Relaxed structures: TlHfS2F

Films of TlHfS2F with (010) faces were cut to different thicknesses. Each has the bulk's composition, and bare surfaces. Indices refer to the conventional cell of the ordered crystal (P21/m). The in-plane lattice was held at the bulk's, and all atoms relaxed.

TlHfS2F (P21/m), relaxed in PBEsol:
{"group": "P2_1/m", "cell": {"a": 7.862, "b": 3.636, "c": 8.429, "beta": 107.08}, "sites": [["F", "2e", 0.0706, 0.75, 0.7525], ["Hf", "2e", 0.3308, 0.75, 0.8234], ["S", "2e", 0.3257, 0.25, 0.0377], ["S", "2e", 0.3627, 0.25, 0.6308], ["Tl", "2e", 0.2269, 0.75, 0.3093]]}

TlHfS2F (P21/m), relaxed in r2SCAN:
{"group": "P2_1/m", "cell": {"a": 7.883, "b": 3.687, "c": 8.599, "beta": 108.24}, "sites": [["F", "2e", 0.0697, 0.75, 0.7478], ["Hf", "2e", 0.332, 0.75, 0.8209], ["S", "2e", 0.3232, 0.25, 0.0308], ["S", "2e", 0.3589, 0.25, 0.6323], ["Tl", "2e", 0.2166, 0.75, 0.3048]]}

The (010) surface of TlHfS2F (P21/m), 3.6 Å film, relaxed in HSE06:
10
Lattice="8.6298 0.0208 0 -2.3332 7.6466 0 0 0 14.8187" pbc="T T F"
S 1.939 4.643 6.086
S 6.562 4.768 6.186
F 6.086 1.132 6.363
Tl 2.264 1.843 6.988
Hf 6.245 2.708 7.43
Hf 0.052 4.959 7.388
Tl 4.033 5.825 7.831
F 0.211 6.536 8.456
S -0.265 2.899 8.632
S 4.358 3.024 8.733

The (010) surface of TlHfS2F (P21/m), 3.6 Å film, relaxed in PBEsol:
10
Lattice="8.4258 -0.0171 0 -2.3101 7.5209 0 0 0 14.8187" pbc="T T F"
S 1.914 4.507 6.045
S 6.357 4.711 6.231
F 5.777 1.102 6.319
Tl 2.196 1.777 7.012
Hf 6.044 2.633 7.426
Hf 0.072 4.871 7.393
Tl 3.92 5.726 7.807
F 0.339 6.402 8.499
S -0.241 2.793 8.588
S 4.202 2.996 8.774

The (010) surface of TlHfS2F (P21/m), 3.6 Å film, relaxed in r2SCAN:
10
Lattice="8.5836 -0.1105 0 -2.4368 7.5177 0 0 0 14.8187" pbc="T T F"
S 1.919 4.447 6.039
F 5.732 1.105 6.287
S 6.483 4.687 6.264
Tl 2.247 1.662 6.993
Hf 6.073 2.599 7.428
Hf 0.074 4.809 7.39
Tl 3.9 5.745 7.826
F 0.415 6.302 8.532
S -0.336 2.72 8.555
S 4.227 2.96 8.779

The (010) surface of TlHfS2F (P21/m), 5.5 Å film, relaxed in HSE06:
15
Lattice="8.6298 0.0208 0 -2.3332 7.6466 0 0 0 16.6374" pbc="T T F"
F 6.197 1.735 5.04
Tl 2.143 1.887 6.074
S 1.688 4.541 6.501
S 6.749 4.932 6.468
Hf 6.453 2.678 6.671
S -0.427 2.068 8.319
S 4.683 2.308 8.319
Hf 0.123 4.923 8.319
Tl 3.797 5.551 8.319
F 0.091 6.845 8.319
Hf 6.453 2.678 9.967
S 1.688 4.541 10.137
S 6.749 4.932 10.169
Tl 2.143 1.887 10.564
F 6.197 1.735 11.597

The (010) surface of TlHfS2F (P21/m), 5.5 Å film, relaxed in PBEsol:
15
Lattice="8.4258 -0.0171 0 -2.3101 7.5209 0 0 0 16.6374" pbc="T T F"
F 5.968 1.738 5.033
Tl 2.083 1.713 6.254
S 1.629 4.393 6.489
S 6.54 4.898 6.519
Hf 6.304 2.633 6.673
S -0.398 2.017 8.319
S 4.534 2.292 8.319
Hf 0.119 4.853 8.319
Tl 3.752 5.362 8.319
F 0.158 6.783 8.319
Hf 6.304 2.633 9.965
S 1.629 4.393 10.148
S 6.54 4.898 10.118
Tl 2.083 1.713 10.384
F 5.968 1.738 11.604

The (010) surface of TlHfS2F (P21/m), 5.5 Å film, relaxed in r2SCAN:
15
Lattice="8.5836 -0.1105 0 -2.4368 7.5177 0 0 0 16.6374" pbc="T T F"
F 6.015 1.613 5.042
Tl 2.071 1.681 6.19
S 1.667 4.395 6.503
S 6.69 4.782 6.475
Hf 6.337 2.535 6.67
S -0.513 1.994 8.319
S 4.559 2.218 8.319
Hf 0.125 4.828 8.319
Tl 3.767 5.451 8.319
F 0.135 6.761 8.319
Hf 6.337 2.535 9.967
S 1.667 4.395 10.134
S 6.69 4.782 10.162
Tl 2.071 1.681 10.448
F 6.015 1.613 11.596

The (010) surface of TlHfS2F (P21/m), 7.3 Å film, relaxed in HSE06:
20
Lattice="8.6298 0.0208 0 -2.3332 7.6466 0 0 0 18.4562" pbc="T T F"
F 6.16 1.646 5.398
Tl 2.084 1.963 6.4
S 1.851 4.837 6.426
S 6.755 5.111 6.352
Hf 6.373 2.844 6.867
Tl 4.119 5.962 7.914
Hf 0.112 5.114 7.975
F -0.009 7.037 8.138
S -0.405 2.475 8.31
S 4.582 2.789 8.431
S 1.714 4.878 10.025
S 6.702 5.192 10.146
F 6.306 0.631 10.318
Tl 2.177 1.706 10.543
Hf 6.184 2.554 10.481
Hf -0.077 4.824 11.59
S 4.445 2.83 12.03
S -0.458 2.556 12.104
Tl 4.212 5.705 12.056
F 0.137 6.021 13.058

The (010) surface of TlHfS2F (P21/m), 7.3 Å film, relaxed in PBEsol:
20
Lattice="8.4258 -0.0171 0 -2.3101 7.5209 0 0 0 18.4562" pbc="T T F"
F 5.931 1.574 5.414
S 6.557 5.018 6.378
Tl 2.04 1.925 6.517
S 1.829 4.781 6.463
Hf 6.177 2.755 6.886
Hf 0.089 5.042 8.004
Tl 4.059 5.837 7.978
F -0.024 6.966 8.181
S -0.406 2.414 8.329
S 4.397 2.758 8.455
S 1.718 4.745 10.001
S 6.521 5.09 10.127
F 6.14 0.538 10.276
Tl 2.057 1.667 10.478
Hf 6.027 2.461 10.452
Hf -0.061 4.749 11.57
Tl 4.075 5.579 11.939
S 4.286 2.723 11.993
S -0.442 2.486 12.078
F 0.185 5.93 13.042

The (010) surface of TlHfS2F (P21/m), 7.3 Å film, relaxed in r2SCAN:
20
Lattice="8.5836 -0.1105 0 -2.4368 7.5177 0 0 0 18.4562" pbc="T T F"
F 6.015 1.499 5.396
Tl 2.033 1.834 6.434
S 1.828 4.75 6.435
S 6.685 4.947 6.364
Hf 6.257 2.685 6.868
Hf 0.093 5.026 7.976
Tl 4.082 5.863 7.959
F -0.014 6.955 8.161
S -0.473 2.393 8.295
S 4.464 2.651 8.432
S 1.683 4.756 10.024
S 6.62 5.014 10.162
F 6.161 0.452 10.295
Tl 2.065 1.544 10.497
Hf 6.054 2.381 10.48
Hf -0.11 4.722 11.588
S 4.319 2.657 12.021
Tl 4.114 5.573 12.022
S -0.538 2.46 12.092
F 0.132 5.908 13.06
